Y6AlN7 (I4/mmm)

Y6AlN7 was modelled from Sc6AlN7 (I4/mmm; itself made from ScN by substitution) by replacing Sc by Y.

VASP relaxed the cell in r2SCAN, with PBE PAW potentials (N, Al, Y_sv), a 520 eV cutoff, Gaussian smearing of 0.1 eV. A copy was also relaxed with PBEsol (VASP) and the machine-learned potential PET-OMat-S.

Computing times, on virtual CPUs of a shared Intel Xeon server
Method | k-points | One run
r2SCAN (VASP) | 11×11×11 | 3.2 min on 12 CPUs
PBEsol (VASP) | 11×11×11 | 4.3 min on 8 CPUs
mBEEF (VASP) | 11×11×11 | 8.8 min on 6 CPUs
PET-OMat-S | n/a | under 1 s on 1 CPU
One run is the wall time to compute the 14-atom cell from scratch, at fixed geometry with those k-points, plus any analysis of its bands, orbitals and charges, which differs between methods.

A machine-learned potential finds that this structure, once disturbed, distorts and gains at least 46 meV per atom.

{"space_group": "I4/mmm (No. 139)", "abc_angstrom": [3.43, 3.43, 33.3], "angles": [90, 90, 90], "sites": [["N", "4e", 0, 0, 0.0621], ["N", "4e", 0, 0, 0.36], ["N", "4e", 0, 0, 0.2128], ["N", "2b", 0, 0, 0.5], ["Al", "2a", 0, 0, 0], ["Y", "4e", 0, 0, 0.4351], ["Y", "4e", 0, 0, 0.1392], ["Y", "4e", 0, 0, 0.287]]}

Y has 6 N at 2.16 to 2.57 Å; Al has 6 N at 2.07 to 2.43 Å.

At 0 K, PET-OMat-S finds it unstable, with imaginary vibration at the zone centre (down to 310i cm⁻¹).

Property | r2SCAN | PBEsol | PET-OMat-S
Band gap (eV) | 0.55 | 0.04 | n/a
Formation energy (eV/atom) | −1.810 | −1.689 | −1.589
Volume per atom (Å³) | 13.99 | 13.67 | 14.09
Bulk modulus (GPa) | n/a | n/a | 151
Harmonic-mean electron mass (m_e) | 0.230 | n/a | n/a
Harmonic-mean hole mass (m_e) | 0.42 | n/a | n/a

In r2SCAN the gap is nearly direct; the valence edge is mainly N p; the conduction edge is mainly Y d.